La2CoTi3O10 (I-4m2)

The starting structure is Materials Project mp-1223091.

VASP relaxed the atoms and the lattice in PBE+U, with PBE PAW potentials (O, Ti_pv, Co, La), a 520 eV cutoff, Gaussian smearing of 0.05 eV, U = 3.32 eV on Co d and 6×6×6 k-points along the computed cell's own vectors. r2SCAN was run once at that geometry, with no U, from the same starting spins. The spins are collinear and spin–orbit coupling is left out, so no moment has an orbital part. An atom's moment is the part within a sphere round it, so the atoms' moments needn't add up to the cell's. In a test, such moments on V to Ni lay typically 0.2 to 0.4 μB from measured ordered moments.

Computing times, on virtual CPUs of a shared Intel Xeon server
Method | k-points | Work | Runs | Total CPU time
PBE+U (VASP) | 6×6×6 | 1 cell of 16 atoms, relaxed | 3 | 66 min
r2SCAN (VASP) | 6×6×6 | 1 cell of 16 atoms, fixed geometry | 1 | 70 min
A total includes any relaxation, mostly from another method's geometry, and further runs for band edges, spin states, other properties or references, whose cells and meshes can differ.

A machine-learned potential finds that the relaxed structure, once disturbed, distorts and gains about 7 meV per atom or more. The PBE+U formation energy is against the pure elements, each relaxed by the same method but with no U on Co. It includes the fitted corrections of Wang et al. (2021) that the Materials Project uses: −0.687 eV for each O and −1.638 eV for each Co. In a test on known compounds, such values lay typically 0.05 eV per atom from measured enthalpies, and over 0.18 in one case of ten. It doesn't show whether the crystal is stable against other compounds.

The crystal is tetragonal, I-4m2 (No. 119), with a = 3.840 Å, c = 27.462 Å. These and the sites are of the conventional cell, and the computed one has 16 atoms.

Element | Site | Position | Spin moment in PBE+U (μB) | Spin moment in r2SCAN (μB)
O | 4e | 0, 0, 0.2217 | 0.06 | 0.08
O | 4e | 0, 0, 0.0712 | 0.00 | 0.00
O | 4f | 0, 1/2, 0.1414 | 0.01 | 0.01
O | 4f | 1/2, 0, 0.1387 | 0.00 | 0.00
O | 4f | 0, 1/2, 0.0008 | 0.00 | 0.00
Ti | 4e | 0, 0, 0.1559 | 0.02 | 0.01
Ti | 2a | 0, 0, 0 | 0.00 | 0.00
Co | 2c | 0, 1/2, 1/4 | 2.75 | 2.72
La | 4e | 0, 0, 0.4203 | 0.00 | 0.00

Property | Method and value
Net spin moment of the 16-atom cell | PBE+U gives 3.00 μB, r2SCAN gives 3.00 μB
Formation energy | PBE+U gives −3.379 eV/atom
Volume | PBE+U gives 12.65 Å³ per atom

In PBE+U the state given has parallel spins, and a gap at the computed k-points. Its spins started with sizes of 0.6 μB on Ti and 4 μB on Co. The crystal was relaxed from a start with parallel spins. No other order was tried, so the true one is left open. The relaxation kept the symmetry of the atoms and their starting spins. Any distortions of under 0.02 Å were then averaged out.